Ag3As11 (Cm)

Ag3As11 was built from Ag3P11 (Cm) by replacing P by As.

Method
The DFT code relaxed the cell in HSE06, with the DFT code's soft PAW datasets, plane waves to 420 eV, Gaussian smearing of 0.02 eV. A copy was also relaxed with r2SCAN, the machine-learned potential PET-OMat-S and the hybrid HSEsol.

Computing times, on virtual CPUs of a shared Intel Xeon server
Method | k-points | One run
HSE06 | 4×4×5 | 2.7 min on 8 CPUs
r2SCAN | 4×4×5 | 6.8 min on 2 CPUs
HSEsol | 2×2×3 | 3 min on 2 CPUs
PET-OMat-S | n/a | under 1 s on 1 CPU
One run is the wall time to compute the 14-atom cell from scratch, at fixed geometry with those k-points, plus any analysis of its bands, orbitals and charges, which differs between methods. Semilocal runs correct the energies, forces and stresses of HSEsol for a coarse k-mesh, and a single run's time leaves them out.

HSEsol is HSE06's screened hybrid on PBEsol in place of PBE.

Structure
Monoclinic, Cm (No. 8), with a = 14.112 Å, b = 8.161 Å, c = 7.057 Å, β = 119.5°
As 2a (0.0832, 0, 0.748), 2a (0.4884, 0, 0.042), 2a (0.8099, 0, 0.034), 4b (0.0229, 0.253, 0.540), 4b (0.0797, 0.263, 0.263), 4b (0.2665, 0.349, 0.515), 4b (0.3307, 0.268, 0.264)
Ag 2a (0.9875, 0, 0.987), 2a (0.2933, 0, 0.005), 2a (0.5943, 0, 0.821)

Ag has 4 As at 2.60 to 2.75 Å.

Stability
At 0 K, PBEsol in a DFT program finds no imaginary vibration at the zone centre.

Properties
Property | Method and value
Band gap (eV) | HSE06 gives 0.85, r2SCAN gives 0.49, HSEsol gives 0.79
Formation energy (eV/atom) | HSE06 gives −0.018, r2SCAN gives 0.014, PET-OMat-S gives 0.040
Volume per atom (Å³) | HSE06 gives 25.25, r2SCAN gives 24.98, PET-OMat-S gives 25.82, HSEsol gives 24.17
Bulk modulus (GPa) | PET-OMat-S gives 35
Harmonic-mean electron mass (m_e) | r2SCAN gives 0.212, HSEsol gives 0.188
Harmonic-mean hole mass (m_e) | r2SCAN gives 0.42, HSEsol gives 0.37
Shear modulus (GPa) | PET-OMat-S gives 17
Debye temperature from elasticity (K) | PET-OMat-S gives 200

In HSE06 the gap is indirect.